Crystal record: CsRbAgCuTe2 (P3m1)

CsRbAgCuTe2 was modelled from K2AgCuTe2 (P-6m2) by replacing K by Cs, then making a 1 + 1 superlattice of Cs and Rb (0001) planes.

How was it computed?
The geometry is from HSE06 (VASP, 500 eV cutoff) under symmetry constraints. Values from r2SCAN (VASP) and the machine-learned potential PET-MAD-S 1.6 follow a separate relaxation.

Computing times, on virtual CPUs of a shared Intel Xeon server
Method | k-points | One run
HSE06 (VASP) | 5×5×2 | not given
r2SCAN (VASP) | 6×6×2 | not given
MS2 (GPAW) | 6×6×2 | 3.6 min on 4 CPUs
TASK (GPAW) | 6×6×2 | 3 min on 2 CPUs
TPSSh (VASP) | 3×3×1 | not given
PET-MAD-S 1.6 | n/a | under 1 s on 1 CPU
One run is the wall time to compute the 6-atom cell from scratch, at fixed geometry with those k-points, plus any analysis of its bands, orbitals and charges, which differs between methods. Semilocal runs correct the energies, forces and stresses of HSE06 (VASP) for a coarse k-mesh, and a single run's time leaves them out.

Spin-orbit coupling is left out of the properties listed below, though the crystal holds Te. The HSE06 k-mesh is coarse, which can put its gap about 0.05 eV off.

Where are the atoms?
data_CsRbAgCuTe2
_symmetry_space_group_name_H-M 'P3m1'
_symmetry_Int_Tables_number 156
_cell_length_a 4.693
_cell_length_b 4.693
_cell_length_c 10.951
_cell_angle_alpha 90
_cell_angle_beta 90
_cell_angle_gamma 120
loop_
_atom_site_label
_atom_site_fract_x
_atom_site_fract_y
_atom_site_fract_z
Rb1 0 0 0.2514
Cs1 0 0 0.7486
Cu1 0.3333 0.6667 0.4901
Ag1 0.6667 0.3333 0.0103
Te1 0.6667 0.3333 0.4905
Te2 0.3333 0.6667 0.0091

What is known of its stability?
At 0 K, PET-MAD-S 1.6 finds no imaginary vibration in a supercell of 24 atoms.

What does the calculation predict?
Method | Band gap (eV) | Formation energy (eV/atom) | Volume per atom (Å³) | Bulk modulus (GPa)
HSE06 | 1.29 | −0.743 | 34.81 | n/a
r2SCAN | 0.79 | −0.715 | 34.50 | n/a
PET-MAD-S 1.6 | n/a | −0.734 | 34.39 | 27

In HSE06 the gap is direct; the valence edge is mainly Te p and Ag d; the conduction edge is mainly Te s and Cu s. All-electron LDA (VWN) in the program FLEUR disagrees on the band gap, giving 0.20 eV. LDA in the program Quantum ESPRESSO disagrees on the band gap, giving 0.21 eV.